Relaxed structures: Fe4CoNi2

In Fe4CoNi2, every Co atom was replaced by Mn, Cu or Pt. Each began in the structure of Fe4CoNi2, and the atoms and the lattice relaxed within its symmetry.

Fe4CoNi2 (R-3m), spin-polarized, relaxed in PBE (GPAW):
{"group": "R-3m", "cell": {"a": 4.045, "c": 17.23}, "sites": [["Co", "3b", 0, 0, 0.5], ["Fe", "6c", 0, 0, 0.2153], ["Fe", "6c", 0, 0, 0.356], ["Ni", "6c", 0, 0, 0.0737]]}

Fe4PtNi2 (R-3m), held on the lattice of Fe4CoNi2, spin-polarized, relaxed in PBE (GPAW):
{"group": "R-3m", "cell": {"a": 4.045, "c": 17.231}, "sites": [["Fe", "6c", 0, 0, 0.2213], ["Fe", "6c", 0, 0, 0.3538], ["Ni", "6c", 0, 0, 0.0735], ["Pt", "3b", 0, 0, 0.5]]}
